Relaxed structures: TaSnPt2Te8

In TaSnPt2Te8, every Sn atom was replaced by Zr, Hf or W. Each began in the structure of TaSnPt2Te8, and the atoms and the lattice relaxed within its symmetry.

TaSnPt2Te8 (P2/m), unstable to distortion according to a learned potential, relaxed in PBEsol (VASP):
{"group": "P2/m", "cell": {"a": 5.645, "b": 8.204, "c": 6.952, "beta": 90.22}, "sites": [["Pt", "2i", 0, 0.2501, 0], ["Sn", "1f", 0, 0.5, 0.5], ["Ta", "1c", 0, 0, 0.5], ["Te", "2m", 0.2509, 0, 0.1555], ["Te", "2n", 0.2596, 0.5, 0.1346], ["Te", "4o", 0.2831, 0.2329, 0.6752]]}

TaSnPt2Te8 (P2/m), unstable to distortion according to a learned potential, relaxed in r2SCAN (VASP) (doubtful: it relaxed to a cell whose proportions differ from the given one's by over 8%):
{"group": "P2/m", "cell": {"a": 6.246, "b": 8.225, "c": 6.888, "beta": 90.02}, "sites": [["Pt", "2i", 0, 0.2487, 0], ["Sn", "1f", 0, 0.5, 0.5], ["Ta", "1c", 0, 0, 0.5], ["Te", "2m", 0.2376, 0, 0.1563], ["Te", "2n", 0.2378, 0.5, 0.1287], ["Te", "4o", 0.2592, 0.2358, 0.6756]]}

TaSnPt2Te8 (P2/m), unstable to distortion according to a learned potential, relaxed in AM05 (SIESTA):
{"group": "P2/m", "cell": {"a": 5.811, "b": 8.238, "c": 6.918, "beta": 90.24}, "sites": [["Pt", "2i", 0, 0.2487, 0], ["Sn", "1f", 0, 0.5, 0.5], ["Ta", "1c", 0, 0, 0.5], ["Te", "2m", 0.2508, 0, 0.1571], ["Te", "2n", 0.2563, 0.5, 0.1336], ["Te", "4o", 0.2793, 0.2331, 0.6738]]}

TaZrPt2Te8 (P2/m), unstable to distortion according to a learned potential, relaxed in AM05 (SIESTA) (doubtful: it relaxed to a cell whose proportions differ from the given one's by over 8%):
{"group": "P2/m", "cell": {"a": 6.327, "b": 7.896, "c": 6.659, "beta": 91.86}, "sites": [["Pt", "2i", 0, 0.2531, 0], ["Ta", "1c", 0, 0, 0.5], ["Te", "2m", 0.2436, 0, 0.1634], ["Te", "2n", 0.2565, 0.5, 0.1549], ["Te", "4o", 0.2704, 0.2424, 0.6794], ["Zr", "1f", 0, 0.5, 0.5]]}

TaHfPt2Te8 (P2/m), unstable to distortion according to a learned potential, relaxed in AM05 (SIESTA) (doubtful: it relaxed to a cell whose proportions differ from the given one's by over 8%):
{"group": "P2/m", "cell": {"a": 6.324, "b": 7.888, "c": 6.685, "beta": 91.25}, "sites": [["Hf", "1f", 0, 0.5, 0.5], ["Pt", "2i", 0, 0.2521, 0], ["Ta", "1c", 0, 0, 0.5], ["Te", "2m", 0.2434, 0, 0.162], ["Te", "2n", 0.2529, 0.5, 0.1553], ["Te", "4o", 0.2679, 0.2442, 0.6761]]}

TaWPt2Te8 (P2/m), unstable to distortion according to a learned potential, relaxed in r2SCAN (VASP) (doubtful: it relaxed to a cell whose proportions differ from the given one's by over 8%):
{"group": "P2/m", "cell": {"a": 6.281, "b": 7.703, "c": 6.989, "beta": 91.79}, "sites": [["Pt", "2i", 0, 0.2475, 0], ["Ta", "1c", 0, 0, 0.5], ["Te", "2m", 0.2418, 0, 0.8368], ["Te", "2n", 0.2273, 0.5, 0.8355], ["Te", "4o", 0.2501, 0.2555, 0.3311], ["W", "1f", 0, 0.5, 0.5]]}

TaWPt2Te8 (P2/m), unstable to distortion according to a learned potential, relaxed in AM05 (SIESTA):
{"group": "P2/m", "cell": {"a": 5.969, "b": 7.617, "c": 7.001, "beta": 91.83}, "sites": [["Pt", "2i", 0, 0.2465, 0], ["Ta", "1c", 0, 0, 0.5], ["Te", "2m", 0.2559, 0, 0.8338], ["Te", "2n", 0.2421, 0.5, 0.8341], ["Te", "4o", 0.2665, 0.2547, 0.3315], ["W", "1f", 0, 0.5, 0.5]]}
